Relaxed structures from a DFT study of Si on S's site in CdS (F-43m)

They can include metastable forms and reference structures, such as a clean host or a free molecule. Learned potentials proposed many of the starting structures, and made any amorphous part.

A periodic cell (Cd64S63Si, charge +4), relaxed in r2SCAN:
128
Lattice="-11.755 0 11.755 0 11.755 11.755 -11.755 11.755 0" pbc="T T T"
Cd -5.871 8.794 2.927
Cd -3.264 6.219 3.273
Cd -8.474 11.374 3.268
Cd -11.954 14.957 3.408
S -4.399 4.349 4.414
S -7.324 7.315 4.413
S -10.313 10.223 4.422
S -13.254 13.174 4.425
Cd -5.881 5.832 5.912
Cd -8.8 8.754 5.91
Cd -5.86 11.725 5.865
Cd -11.714 11.755 5.91
Cd -14.719 14.654 5.97
Cd -8.767 14.654 5.954
Cd -11.704 17.63 5.952
S -10.332 7.312 7.349
S -4.378 7.324 7.339
S -13.249 10.315 7.29
S -7.32 10.251 7.342
S -13.194 16.134 7.338
S -7.358 4.343 7.359
S -16.214 13.213 7.382
S -10.259 13.203 7.356
Cd -3.215 11.44 8.49
Cd -8.661 6.006 8.681
Cd -11.753 8.909 8.745
Cd -5.853 8.779 8.824
Cd -8.784 11.731 8.814
Cd -20.517 11.779 8.794
Cd -14.687 11.76 8.802
Cd -11.738 14.671 8.831
Cd -5.885 14.69 8.812
Cd -14.676 17.597 8.813
Cd -11.701 20.465 8.798
Cd -17.646 14.676 8.889
S -10.599 4.512 10.185
S -13.347 7.496 10.171
S -16.207 10.322 10.243
S -7.331 7.329 10.316
S -10.277 10.282 10.265
S -4.376 10.262 10.325
S -13.214 13.203 10.267
S -7.333 13.225 10.261
S -16.134 16.128 10.289
S -10.264 16.152 10.258
S -13.199 19.074 10.276
S -19.171 13.237 10.362
Cd -11.959 23.022 11.487
Cd -11.727 6.394 11.628
Si -11.322 3.057 11.666
Cd -14.742 8.938 11.739
Cd -8.756 8.904 11.735
Cd -17.593 11.79 11.736
Cd -11.742 11.763 11.736
Cd -5.882 11.789 11.727
Cd -8.828 14.676 11.727
Cd -3.035 14.724 11.726
Cd -17.618 17.559 11.739
Cd -11.745 17.576 11.737
Cd -5.904 17.589 11.711
Cd -8.779 20.446 11.744
Cd -14.651 14.664 11.756
Cd -14.708 20.446 11.764
Cd -20.581 14.488 12.005
S -12.726 4.179 12.922
S -16.172 7.347 13.149
S -10.205 7.427 13.247
S -19.084 10.252 13.16
S -13.214 10.293 13.208
S -7.293 10.319 13.213
S -16.14 13.206 13.222
S -10.275 13.216 13.201
S -4.367 13.241 13.187
S -19.13 16.107 13.216
S -7.348 16.146 13.187
S -13.221 16.154 13.219
S -10.267 19.048 13.202
S -16.205 19.057 13.22
S -13.256 21.979 13.253
Cd -5.904 14.691 14.646
Cd -5.864 8.827 14.678
Cd -11.731 8.889 14.682
Cd -14.688 11.734 14.689
Cd -2.988 11.742 14.674
Cd -8.801 11.769 14.657
Cd -17.577 14.694 14.656
Cd -11.74 14.687 14.653
Cd -14.697 17.614 14.668
Cd -8.79 17.605 14.688
Cd -20.497 17.67 14.67
Cd -11.722 20.478 14.664
S -10.245 10.296 16.144
S -19.077 13.235 16.148
S -13.211 13.212 16.126
S -7.31 13.21 16.122
S -16.198 16.182 16.13
S -10.284 16.153 16.14
S -19.083 19.126 16.148
S -13.254 19.114 16.119
S -16.164 22.05 16.146
S -13.133 7.333 16.165
S -16.135 10.241 16.168
S -21.915 16.204 16.218
Cd -11.731 11.761 17.549
Cd -14.722 14.678 17.497
Cd -8.783 14.684 17.536
Cd -11.764 17.655 17.53
Cd -14.632 8.796 17.649
Cd -8.786 8.842 17.61
Cd -5.872 11.755 17.619
Cd -17.636 17.653 17.61
Cd -14.7 20.579 17.599
S -10.226 13.185 19.027
S -13.344 16.234 18.954
S -13.121 10.268 19.101
S -16.157 13.255 19.066
S -19.055 16.16 19.088
S -21.96 19.091 19.087
S -16.187 19.138 19.053
S -19.099 22.061 19.088
Cd -11.727 14.801 20.095
Cd -14.736 17.684 20.5
Cd -17.636 20.589 20.533
Cd -20.534 17.595 20.565
S -16.124 16.171 21.991
S -19.057 19.079 21.995
S -21.936 21.961 21.981
S -12.703 13.52 22.302

A periodic cell (Cd64S63Si, charge -1, atomic moments summing to 0.5 μB), relaxed in r2SCAN:
128
Lattice="-11.755 0 11.755 0 11.755 11.755 -11.755 11.755 0" pbc="T T T"
Cd -5.867 2.937 2.93
Cd -8.821 5.883 2.936
Cd -2.95 5.889 2.94
Cd -11.761 8.839 2.938
Cd -5.867 8.798 2.945
Cd -14.622 11.782 2.922
Cd -8.862 11.755 2.945
S -13.151 13.299 4.338
S -4.401 4.399 4.409
S -7.337 7.324 4.418
S -10.283 10.22 4.464
Cd -11.745 11.785 5.817
Cd -14.662 14.672 5.846
Cd -8.825 2.937 5.887
Cd -5.872 5.859 5.881
Cd -0.007 5.897 5.898
Cd -14.689 8.833 5.876
Cd -8.805 8.79 5.898
Cd -2.939 8.809 5.874
Cd -5.859 11.741 5.897
Cd -17.624 11.766 5.882
S -4.409 7.337 7.348
S -13.225 10.328 7.327
S -16.163 13.25 7.348
S -10.282 13.228 7.337
S -13.226 16.154 7.344
S -7.345 4.4 7.352
S -10.304 7.347 7.354
S -7.343 10.273 7.36
Cd -14.696 5.885 8.816
Cd -8.81 5.898 8.797
Cd -17.638 8.833 8.825
Cd -5.879 8.809 8.82
Cd -0.014 8.786 8.796
Cd -11.765 8.851 8.793
Cd -2.957 11.74 8.799
Cd -14.704 11.767 8.815
Cd -8.817 11.763 8.805
Cd -17.665 14.672 8.849
Cd -11.746 14.693 8.809
Cd -14.702 17.613 8.813
Cd -20.582 11.782 8.88
S -10.329 4.485 10.234
S -7.348 7.348 10.291
S -13.249 7.398 10.268
S -16.193 10.329 10.294
S -10.285 10.293 10.285
S -4.418 10.272 10.285
S -13.225 13.232 10.287
S -7.343 13.222 10.286
S -16.171 16.154 10.288
S -10.283 16.162 10.286
S -13.236 19.076 10.277
S -19.175 13.298 10.358
Cd -14.652 2.921 11.743
Cd -17.625 5.875 11.748
Cd -11.783 5.923 11.736
Cd -2.951 8.796 11.749
Cd -14.722 8.852 11.75
Cd -5.866 5.889 11.756
Cd -20.568 8.837 11.761
Cd -8.818 8.824 11.758
Cd -23.462 11.749 11.752
Cd -17.704 11.784 11.775
Cd -11.758 11.762 11.754
Cd -5.863 11.763 11.758
Cd -14.704 14.693 11.765
Cd -8.812 14.696 11.753
Cd -11.752 17.638 11.76
Cd -8.963 3.08 11.861
S -13.251 4.462 13.203
S -16.158 7.346 13.213
S -10.283 7.354 13.227
S -19.074 10.242 13.248
S -13.227 10.293 13.227
S -7.342 10.293 13.226
Si -22.041 13.133 13.224
S -16.176 13.228 13.229
S -10.285 13.227 13.227
S -4.394 13.227 13.223
S -13.227 16.162 13.228
S -7.344 16.162 13.225
S -16.168 19.101 13.239
S -10.287 19.101 13.227
S -13.254 21.995 13.203
S -19.072 16.218 13.253
Cd -11.602 3.08 14.592
Cd -11.752 8.824 14.694
Cd -14.708 11.764 14.694
Cd -8.812 11.761 14.698
Cd -17.667 14.68 14.712
Cd -11.76 14.697 14.699
Cd -14.7 17.633 14.705
Cd -20.539 17.679 14.72
Cd -17.603 20.607 14.703
S -13.222 7.348 16.161
S -16.154 10.273 16.166
S -10.284 10.292 16.168
S -19.062 13.192 16.207
S -13.227 13.222 16.168
S -7.345 13.231 16.165
S -21.993 16.24 16.221
S -16.17 16.161 16.167
S -10.288 16.162 16.168
S -13.231 19.1 16.168
S -19.073 19.153 16.188
S -16.132 22.083 16.16
Cd -11.753 11.762 17.646
Cd -20.545 14.681 17.611
Cd -14.699 14.7 17.637
Cd -17.626 17.641 17.64
Cd -11.767 17.633 17.637
Cd -20.56 20.605 17.659
S -13.228 10.271 19.09
S -16.162 13.226 19.104
S -10.287 13.226 19.115
S -19.092 16.163 19.106
S -13.23 16.162 19.107
S -22.021 19.1 19.098
S -16.162 19.121 19.107
S -19.1 22.082 19.126
Cd -17.623 14.7 20.574
Cd -11.776 14.679 20.6
Cd -20.559 17.634 20.572
S -13.261 13.188 22
S -16.15 16.158 22.045
S -19.095 19.099 22.043
S -22.043 21.969 21.986

A periodic cell (Cd64S63Si, charge +1, atomic moments summing to 0.5 μB), relaxed in r2SCAN:
128
Lattice="-11.755 0 11.755 0 11.755 11.755 -11.755 11.755 0" pbc="T T T"
Cd -11.743 8.833 2.916
Cd -14.606 11.705 2.944
Cd -9.199 12.156 2.954
Cd -3.278 6.213 3.217
Cd -11.272 14.239 3.615
S -4.38 4.341 4.383
S -7.348 7.372 4.372
S -10.318 10.332 4.398
S -13.235 13.08 4.606
Cd -5.873 5.885 5.81
Cd -8.827 8.855 5.825
Cd -14.667 8.771 5.908
Cd -14.668 14.686 5.947
Cd -11.757 17.61 5.953
Cd -11.758 11.585 6.081
Cd -8.644 14.696 6.089
S -7.296 4.383 7.257
S -4.395 7.324 7.295
S -10.299 7.381 7.286
S -7.342 10.273 7.324
S -16.141 13.179 7.357
S -10.244 13.181 7.391
S -13.214 16.146 7.401
S -13.246 10.154 7.51
Cd -8.723 5.948 8.638
Cd -3.024 11.65 8.634
Cd -5.842 2.943 8.77
Cd -14.64 5.821 8.844
Cd -2.951 5.883 8.833
Cd -17.607 8.79 8.838
Cd -5.871 8.797 8.768
Cd -0.011 8.774 8.771
Cd -11.721 14.658 8.848
Cd -11.739 8.688 8.943
Cd -14.711 11.729 8.885
Cd -8.776 11.713 8.859
Cd -5.745 14.677 8.943
Cd -8.789 17.652 8.886
S -10.206 4.416 10.011
S -7.327 7.326 10.242
S -4.401 10.254 10.239
S -19.058 13.175 10.203
S -10.252 10.229 10.316
S -13.203 13.196 10.31
S -7.291 13.187 10.312
S -16.162 16.143 10.282
S -10.26 16.141 10.308
S -13.214 19.091 10.281
S -13.177 7.186 10.438
S -16.18 10.256 10.359
Cd -8.75 2.979 11.512
Cd -11.548 5.692 11.716
Cd -5.876 5.865 11.739
Cd -2.929 8.813 11.737
Cd -14.649 8.797 11.76
Cd -8.771 8.764 11.768
Cd -20.563 8.864 11.802
Cd -17.675 11.742 11.801
Cd -11.719 11.732 11.758
Cd -5.824 11.711 11.767
Cd -14.684 14.681 11.756
Cd -8.793 14.656 11.75
Cd -11.742 17.622 11.756
Cd -5.863 17.585 11.759
Si -22.565 13.724 12.835
S -12.372 3.554 13.074
S -13.161 22.062 13.143
S -10.242 7.246 13.221
S -16.27 7.453 13.227
S -7.3 10.238 13.22
S -13.199 10.265 13.229
S -16.165 13.21 13.223
S -10.253 13.192 13.23
S -4.308 13.179 13.218
S -19.122 16.102 13.16
S -13.212 16.148 13.22
S -7.33 16.131 13.226
S -16.151 19.086 13.194
S -10.274 19.102 13.22
S -19.364 10.549 13.302
Cd -11.695 8.791 14.627
Cd -17.832 9.01 14.64
Cd -5.852 14.633 14.625
Cd -14.693 11.746 14.676
Cd -8.778 11.716 14.676
Cd -17.639 14.681 14.681
Cd -11.738 14.675 14.67
Cd -20.515 17.561 14.708
Cd -14.684 17.626 14.675
Cd -8.807 17.629 14.671
Cd -17.592 20.536 14.712
S -13.162 7.316 16.138
S -10.241 10.221 16.125
S -16.193 10.28 16.124
S -13.213 13.202 16.137
S -7.284 13.177 16.123
S -10.264 16.148 16.135
S -16.166 16.154 16.134
S -13.213 19.107 16.129
S -19.139 13.26 16.165
S -19.049 19.04 16.163
S -16.094 21.994 16.155
S -21.883 16.192 16.378
Cd -14.709 8.808 17.568
Cd -11.728 11.71 17.556
Cd -17.671 11.756 17.585
Cd -14.696 14.676 17.581
Cd -8.773 14.664 17.554
Cd -11.739 17.632 17.575
Cd -20.531 20.518 17.614
Cd -17.575 23.467 17.609
Cd -17.582 17.608 17.67
S -13.205 10.229 19.011
S -16.204 13.234 19.04
S -10.236 13.171 18.999
S -13.228 16.165 19.03
S -21.998 19.078 19.114
S -19.042 21.982 19.064
S -16.113 19.056 19.16
S -18.968 16.186 19.27
Cd -11.73 14.658 20.403
Cd -8.778 11.714 20.481
S -13.255 13.138 21.751
S -21.996 21.988 21.949
S -19.075 19.12 22.116
S -16.003 16.113 22.193
Cd -11.786 11.705 23.248
Cd -14.504 14.485 23.469

A periodic cell (Cd64S63Si, charge +3, atomic moments summing to 0.5 μB), relaxed in r2SCAN:
128
Lattice="-11.755 0 11.755 0 11.755 11.755 -11.755 11.755 0" pbc="T T T"
Cd -8.745 8.749 0.05
Cd -8.804 5.882 2.941
Cd -11.704 8.805 2.953
Cd -3.236 6.202 3.262
Cd -11.848 14.812 3.349
S -10.252 10.358 4.337
S -4.401 4.368 4.435
S -7.324 7.349 4.408
S -13.28 13.178 4.454
Cd -8.797 8.869 5.83
Cd -5.895 5.876 5.912
Cd -11.707 11.733 5.897
Cd -8.736 14.646 5.954
Cd -14.745 14.654 5.993
Cd -11.733 17.595 5.969
S -10.295 7.381 7.312
S -4.39 7.352 7.348
S -13.247 10.319 7.315
S -7.356 4.376 7.362
S -7.324 10.281 7.355
S -16.254 13.225 7.414
S -10.281 13.222 7.359
S -13.235 16.136 7.376
Cd -3.202 11.469 8.54
Cd -8.713 5.998 8.699
Cd -5.891 8.788 8.831
Cd -11.75 8.891 8.763
Cd -14.702 11.775 8.816
Cd -8.806 11.753 8.816
Cd -11.747 14.677 8.848
Cd -5.879 14.696 8.847
Cd -14.723 17.608 8.836
Cd -8.79 17.602 8.849
Cd -11.731 20.464 8.84
Cd -20.514 11.785 8.851
Cd -17.723 14.668 8.938
S -10.614 4.52 10.157
S -13.34 7.488 10.205
S -7.36 7.332 10.323
S -16.21 10.325 10.258
S -10.285 10.292 10.282
S -4.399 10.263 10.336
S -13.234 13.219 10.29
S -7.34 13.226 10.29
S -16.186 16.141 10.304
S -10.279 16.151 10.296
S -13.236 19.068 10.307
S -19.252 13.271 10.435
Si -11.3 3.04 11.607
Cd -11.901 23.075 11.579
Cd -11.74 6.34 11.66
Cd -17.646 11.791 11.726
Cd -11.751 11.775 11.749
Cd -3.01 14.697 11.749
Cd -14.742 8.941 11.758
Cd -8.788 8.889 11.758
Cd -5.899 11.774 11.76
Cd -14.697 14.685 11.764
Cd -8.823 14.685 11.765
Cd -17.734 17.498 11.778
Cd -11.748 17.599 11.771
Cd -5.88 17.611 11.76
Cd -14.757 20.439 11.792
Cd -20.744 13.97 12.458
S -12.696 4.129 12.929
S -16.167 7.375 13.199
S -19.096 10.302 13.219
S -13.218 10.304 13.228
S -7.317 10.304 13.24
S -16.178 13.224 13.223
S -10.282 13.219 13.231
S -4.377 13.238 13.211
S -19.265 15.999 13.17
S -13.234 16.157 13.229
S -7.339 16.159 13.222
S -16.264 19.021 13.221
S -10.282 19.086 13.224
S -10.223 7.403 13.269
S -13.287 21.985 13.26
Cd -20.577 11.867 14.6
Cd -17.643 8.869 14.705
Cd -11.741 8.876 14.688
Cd -2.997 11.739 14.705
Cd -14.704 11.776 14.677
Cd -8.813 11.763 14.691
Cd -17.653 14.718 14.654
Cd -11.749 14.704 14.677
Cd -5.892 14.698 14.678
Cd -20.514 17.591 14.66
Cd -14.704 17.632 14.675
Cd -17.647 20.551 14.708
S -13.218 13.223 16.147
S -7.311 13.211 16.143
S -16.216 16.188 16.118
S -13.247 19.14 16.119
S -13.14 7.337 16.191
S -16.118 10.271 16.184
S -10.262 10.283 16.165
S -19.081 13.227 16.166
S -21.945 16.181 16.245
S -10.281 16.169 16.157
S -19.129 19.088 16.155
S -16.189 22.034 16.165
Cd -14.75 14.693 17.508
Cd -11.749 17.697 17.55
Cd -17.629 11.746 17.611
Cd -11.738 11.764 17.573
Cd -8.778 14.698 17.559
Cd -17.646 17.648 17.622
Cd -20.57 20.563 17.637
Cd -14.7 20.58 17.624
Cd -14.638 8.819 17.656
Cd -17.645 23.493 17.651
S -13.346 16.257 18.946
S -10.216 13.181 19.037
S -13.134 10.274 19.128
S -16.152 13.256 19.094
S -19.06 16.166 19.128
S -22 19.07 19.119
S -16.192 19.13 19.074
S -19.128 22.043 19.11
Cd -11.741 14.799 20.075
Cd -14.733 17.678 20.529
Cd -17.648 20.582 20.559
S -16.114 16.171 22.04
S -19.065 19.08 22.041
S -21.951 21.953 22.008
S -12.725 13.5 22.265

A periodic cell (Cd27S26Si, charge +2), relaxed in r2SCAN:
54
Lattice="-8.8163 0 8.8163 0 8.8163 8.8163 -8.8163 8.8163 0" pbc="T T T"
Cd -8.752 8.647 0.355
Si -7.954 9.094 2.747
S -9.703 10.009 3.849
S -7.74 7.301 4.128
S -4.444 4.466 4.196
Cd -5.943 6.023 5.56
Cd -3.2 3.211 5.911
Cd -11.797 5.883 5.913
Cd -8.822 8.784 6.003
Cd -2.689 8.726 6.102
S -7.416 4.562 7.142
S -4.476 7.264 7.209
S -13.223 10.289 7.249
S -10.257 13.139 7.229
S -7.275 10.244 7.294
S -10.367 7.404 7.373
Cd -5.734 3.264 8.378
Cd -3.14 5.654 8.657
Cd -8.766 11.707 8.739
Cd -11.71 2.903 8.806
Cd -8.788 5.994 8.775
Cd -5.809 8.787 8.782
Cd -14.662 6.015 8.935
Cd -11.789 8.887 8.867
S -10.555 15.844 10.149
S -10.31 4.532 10.225
S -7.354 13.205 10.204
S -7.303 7.363 10.275
S -10.244 10.309 10.261
S -4.378 10.263 10.266
S -13.359 13.048 10.309
S -13.331 7.617 10.418
Cd -2.948 8.689 11.6
Cd -9.085 14.4 11.586
Cd -5.812 5.956 11.743
Cd -11.769 6.095 11.668
Cd -8.8 8.83 11.74
Cd -5.943 11.705 11.653
Cd -11.67 11.764 11.746
Cd -8.968 3.521 11.988
Cd -14.371 9.497 11.955
S -10.216 7.327 13.237
S -7.361 10.305 13.21
S -13.182 16.209 13.246
S -10.334 13.16 13.346
S -16.01 13.316 13.337
S -12.834 10.436 13.583
Cd -5.951 8.799 14.643
Cd -8.876 11.643 14.741
Cd -14.575 11.821 14.819
Cd -17.554 14.787 14.778
S -13.192 13.309 16.326
S -16.14 16.235 16.254
S -10.085 10.188 16.428

A periodic cell (Cd27S26Si, charge +2), relaxed in r2SCAN:
54
Lattice="-8.8163 0 8.8163 0 8.8163 8.8163 -8.8163 8.8163 0" pbc="T T T"
Cd -2.948 5.7 3.017
Cd -11.642 8.936 2.97
Cd -5.672 8.395 3.13
S -4.379 4.19 4.437
S -10.08 10.39 4.38
S -7.378 7.193 4.491
Cd -3.197 8.666 5.632
Cd -5.76 5.761 5.811
Cd -11.772 5.956 5.879
Cd -8.778 8.847 5.913
Cd -5.868 11.769 5.942
Cd -14.694 8.938 6.032
Cd -11.678 11.645 6.006
Cd -8.841 14.785 6.005
S -4.481 7.237 7.336
S -10.284 7.392 7.365
S -7.304 10.269 7.384
S -10.263 13.211 7.395
S -7.587 3.995 7.633
S -13.295 10.391 7.604
Cd -3.119 11.657 8.654
Cd -8.829 5.992 8.821
Cd -5.879 8.775 8.845
Cd -8.809 11.725 8.847
Cd -5.995 14.703 8.787
Cd -11.666 14.77 8.818
Cd -11.743 8.843 8.872
Si -8.413 2.672 9.263
Cd -14.56 11.749 9.416
S -10.061 4.019 10.085
S -10.222 16.302 10.248
S -13.135 7.162 10.264
S -7.326 7.3 10.329
S -4.405 10.245 10.291
S -10.265 10.264 10.349
S -7.353 13.205 10.302
S -13.081 13.424 10.449
Cd -5.944 11.67 11.718
Cd -8.862 14.71 11.658
Cd -8.808 8.772 11.784
Cd -11.697 11.772 11.787
Cd -17.115 11.767 11.94
Cd -14.574 14.886 11.904
S -13.412 10.316 13.05
S -10.32 7.226 13.17
S -10.307 13.321 13.216
S -7.366 10.247 13.259
S -13.148 16.396 13.336
S -16.036 13.428 13.397
Cd -8.995 11.665 14.551
S -10.663 10.227 15.809
S -13.258 13.317 16.153
S -16.235 16.312 16.274
Cd -9.058 9.058 17.439

A periodic cell (Cd64S63Si, charge +4), relaxed in r2SCAN:
128
Lattice="-11.755 0 11.755 0 11.755 11.755 -11.755 11.755 0" pbc="T T T"
Cd -2.998 5.847 2.908
Cd -5.883 8.723 2.899
Cd -0.22 3.045 3.008
Cd -8.602 11.352 3.155
S -4.424 4.383 4.386
S -7.368 7.327 4.388
S -10.353 10.245 4.434
S -13.208 13.191 4.391
Cd -2.993 2.908 5.848
Cd -2.96 8.785 5.842
Cd -5.9 5.85 5.856
Cd -8.856 8.723 5.875
Cd -14.693 8.824 5.891
Cd -11.775 11.753 5.92
Cd -0.248 6.11 6.102
Cd -5.608 11.457 6.15
Cd -8.826 14.739 6.177
S -7.371 4.383 7.332
S -4.43 7.327 7.328
S -13.229 10.289 7.35
S -7.42 10.263 7.331
S -16.166 13.208 7.345
S -13.236 16.102 7.326
S -10.327 7.325 7.355
S -10.313 13.202 7.385
Cd -5.909 2.908 8.763
Cd -8.848 5.848 8.759
Cd -2.967 5.841 8.791
Cd -14.695 5.893 8.817
Cd -17.623 8.824 8.819
Cd -11.774 8.82 8.812
Cd -5.915 8.784 8.798
Cd -0.014 8.764 8.766
Cd -14.698 11.748 8.814
Cd -2.984 11.744 8.773
Cd -8.82 11.758 8.868
Cd -11.766 14.696 8.872
Cd -5.877 14.701 8.887
Cd -8.808 17.636 8.88
S -10.349 4.407 10.276
S -7.417 7.327 10.276
S -13.234 7.357 10.277
S -16.163 10.289 10.282
S -10.31 10.289 10.269
S -4.428 10.253 10.259
S -19.121 13.189 10.301
S -13.234 13.21 10.279
S -7.349 13.22 10.292
S -16.187 16.103 10.277
S -10.287 16.16 10.289
S -13.255 19.08 10.258
Cd -0.387 11.368 11.374
Cd -8.746 3.048 11.532
Cd -5.657 6.108 11.513
Cd -11.781 5.92 11.731
Cd -14.7 8.82 11.736
Cd -2.993 8.762 11.746
Cd -8.823 8.889 11.735
Cd -5.884 11.738 11.74
Cd -17.592 11.753 11.735
Cd -14.642 14.696 11.746
Cd -3 14.672 11.747
Cd -11.775 17.622 11.738
Cd -5.896 17.612 11.744
Cd -8.848 20.502 11.741
Cd -11.76 11.759 11.753
Cd -8.829 14.683 11.767
S -13.235 4.406 13.164
S -16.157 7.325 13.184
S -10.339 7.417 13.173
S -19.079 10.245 13.158
S -13.245 10.288 13.202
S -7.35 10.288 13.222
S -16.128 13.202 13.198
S -10.296 13.212 13.216
S -4.429 13.212 13.212
S -13.224 16.159 13.226
S -7.355 16.153 13.209
S -10.3 19.075 13.214
S -13.271 21.996 13.242
S -16.19 19.077 13.283
S -19.308 16.035 13.478
Si -20.776 14.665 14.493
Cd -8.804 6.289 14.709
Cd -11.778 8.888 14.689
Cd -5.859 8.905 14.706
Cd -14.646 11.757 14.692
Cd -8.827 11.765 14.685
Cd -2.989 11.764 14.675
Cd -17.335 14.738 14.687
Cd -11.746 14.682 14.683
Cd -5.916 14.677 14.677
Cd -14.633 17.635 14.707
Cd -8.834 17.593 14.679
Cd -11.771 20.503 14.667
S -19.422 13.523 15.846
S -21.788 16.036 15.961
S -13.238 7.327 16.095
S -16.183 10.263 16.093
S -10.291 10.287 16.162
S -13.222 13.219 16.162
S -7.355 13.208 16.157
S -16.114 16.211 16.224
S -10.303 16.153 16.157
S -13.228 19.112 16.182
S -19.03 19.191 16.238
S -16.138 22.06 16.183
Cd -11.773 11.737 17.627
Cd -5.89 11.761 17.624
Cd -14.627 14.699 17.636
Cd -8.836 14.676 17.597
Cd -11.767 17.611 17.616
Cd -8.809 8.903 17.654
Cd -17.598 17.671 17.67
S -13.255 10.254 19.083
S -10.302 13.211 19.083
S -16.186 13.276 19.084
S -13.229 16.173 19.118
S -21.987 19.078 19.079
S -16.148 19.123 19.12
S -19.087 22.059 19.129
S -19.045 16.212 19.155
Cd -8.841 11.762 20.523
Cd -11.767 14.671 20.512
S -13.266 13.237 22.003
S -16.149 16.174 22.038
S -19.087 19.113 22.039
S -22.028 21.997 21.999

A periodic cell (Cd64S63Si, charge +4), relaxed in r2SCAN:
128
Lattice="-11.755 0 11.755 0 11.755 11.755 -11.755 11.755 0" pbc="T T T"
Cd -5.877 8.785 2.947
Cd -3.27 6.146 3.245
Cd -8.453 11.396 3.305
Cd -0.269 3.15 3.401
S -4.406 4.298 4.41
S -7.329 7.299 4.427
S -10.322 10.245 4.417
S -13.27 13.111 4.46
Cd -5.869 5.796 5.888
Cd -8.809 8.786 5.881
Cd -2.921 8.789 5.91
Cd -5.833 11.733 5.924
Cd -8.836 14.655 5.936
Cd -11.74 11.706 5.963
Cd -14.701 14.63 5.962
Cd -11.737 17.649 5.989
S -10.339 7.326 7.326
S -4.412 7.297 7.346
S -13.247 10.235 7.342
S -16.17 13.139 7.342
S -7.345 4.295 7.35
S -7.33 10.244 7.353
S -10.289 13.191 7.37
S -13.22 16.125 7.353
Cd -8.505 6.148 8.488
Cd -3.088 11.58 8.671
Cd -11.775 8.824 8.823
Cd -5.847 8.79 8.838
Cd -14.683 11.71 8.829
Cd -8.81 11.713 8.82
Cd -17.549 14.63 8.812
Cd -11.757 14.668 8.847
Cd -5.978 14.693 8.768
Cd -14.687 17.603 8.827
Cd -8.841 17.625 8.816
Cd -11.762 20.565 8.887
S -19.054 13.111 10.242
S -13.261 7.307 10.252
S -7.339 7.306 10.33
S -16.17 10.235 10.266
S -10.304 10.262 10.275
S -4.402 10.269 10.326
S -13.236 13.19 10.277
S -7.362 13.206 10.271
S -16.161 16.126 10.294
S -10.287 16.146 10.276
S -13.217 19.064 10.296
S -10.593 3.913 10.522
Cd -8.357 3.149 11.491
Si -11.867 2.517 11.646
Cd -3.439 14.68 11.64
Cd -11.787 5.988 11.726
Cd -14.691 8.822 11.739
Cd -8.853 8.819 11.736
Cd -11.765 11.745 11.747
Cd -5.969 11.705 11.744
Cd -8.849 14.666 11.741
Cd -8.868 20.528 11.745
Cd -17.551 11.706 11.771
Cd -14.666 14.667 11.756
Cd -17.525 17.647 11.779
Cd -11.751 17.584 11.762
Cd -6.019 17.672 11.755
Cd -14.626 20.564 11.752
Cd -23.292 11.773 11.977
S -12.992 3.913 12.92
S -16.185 7.324 13.18
S -10.313 7.303 13.201
S -19.097 10.245 13.191
S -7.387 10.233 13.216
S -13.238 10.261 13.207
S -16.143 13.192 13.224
S -10.302 13.199 13.211
S -4.49 13.153 13.245
S -13.236 16.146 13.226
S -7.378 16.139 13.214
S -16.128 19.143 13.225
S -10.288 19.068 13.225
S -13.166 22.089 13.204
S -19.071 16.192 13.264
Cd -11.767 20.528 14.646
Cd -8.822 5.925 14.694
Cd -11.778 8.818 14.66
Cd -5.894 8.806 14.682
Cd -14.693 11.712 14.701
Cd -8.849 11.727 14.664
Cd -2.971 11.697 14.663
Cd -17.577 14.655 14.678
Cd -11.772 14.665 14.663
Cd -5.963 14.663 14.68
Cd -14.696 17.624 14.673
Cd -8.817 17.616 14.695
S -10.297 10.233 16.125
S -13.242 13.206 16.149
S -7.372 13.175 16.141
S -10.299 16.138 16.134
S -16.203 16.183 16.124
S -19.119 19.102 16.148
S -13.259 19.138 16.116
S -16.186 22.032 16.136
S -13.186 7.304 16.171
S -16.16 10.243 16.181
S -19.067 13.247 16.201
S -22.006 16.192 16.2
Cd -11.77 11.704 17.543
Cd -14.745 14.692 17.534
Cd -11.76 17.67 17.493
Cd -8.83 8.807 17.618
Cd -5.907 11.723 17.605
Cd -8.835 14.662 17.551
Cd -17.658 17.635 17.61
Cd -14.728 20.573 17.604
S -13.325 16.283 18.945
S -10.271 13.152 19.024
S -13.189 10.269 19.111
S -16.15 13.262 19.117
S -19.144 16.183 19.065
S -22.044 19.144 19.139
S -16.213 19.125 19.055
S -19.131 22.032 19.081
Cd -11.875 14.679 20.077
Cd -8.85 11.697 20.541
Cd -14.761 17.675 20.506
Cd -17.664 20.574 20.54
S -13.332 13.55 21.938
S -16.323 16.285 21.943
S -19.153 19.139 22.009
S -22.065 22.09 22.103

A periodic cell (Cd27S26Si, charge +4), relaxed in r2SCAN:
54
Lattice="-8.8163 0 8.8163 0 8.8163 8.8163 -8.8163 8.8163 0" pbc="T T T"
Cd -2.983 2.968 0.06
Cd -2.917 0.037 2.879
Cd -8.82 5.889 2.946
Cd -2.743 5.732 3.25
Cd -0.265 3.238 3.307
Cd -5.671 8.645 3.39
S -4.479 4.433 4.469
S -7.4 7.325 4.47
S -10.32 10.258 4.481
Cd -2.884 3.057 5.851
Cd -11.745 5.902 5.865
Cd -0.091 5.889 5.869
Cd -5.91 5.934 5.995
Cd -8.788 8.846 5.968
Cd -2.984 8.907 6.001
Cd -5.885 11.773 5.981
S -10.27 7.309 7.339
S -13.389 10.086 7.345
S -7.436 4.427 7.351
S -4.402 7.369 7.399
S -7.34 10.302 7.399
S -10.288 13.261 7.408
Cd -5.898 3.118 8.726
Cd -0.205 8.835 8.706
Si -14.936 9.121 8.722
Cd -11.511 8.891 8.755
Cd -8.792 11.767 8.847
Cd -5.909 14.501 8.771
Cd -8.804 5.94 8.862
Cd -2.968 5.926 8.882
Cd -5.876 8.844 8.859
S -13.659 7.818 9.948
S -10.306 4.453 10.325
S -7.349 7.365 10.309
S -10.293 10.337 10.312
S -4.405 10.307 10.312
S -13.258 13.17 10.274
S -7.361 13.255 10.307
S -10.22 16.2 10.283
Cd -5.888 5.881 11.692
Cd -8.813 8.852 11.707
Cd -5.875 11.787 11.714
Cd -11.741 11.809 11.762
S -13.137 16.092 13.1
S -7.423 10.386 13.155
S -10.308 13.275 13.194
S -10.291 7.472 13.3
S -13.193 10.389 13.287
S -16.12 13.302 13.32
Cd -5.849 8.839 14.192
Cd -8.865 11.837 14.638
S -10.292 10.418 16.175
S -13.166 13.244 16.163
S -15.932 16.402 16.201
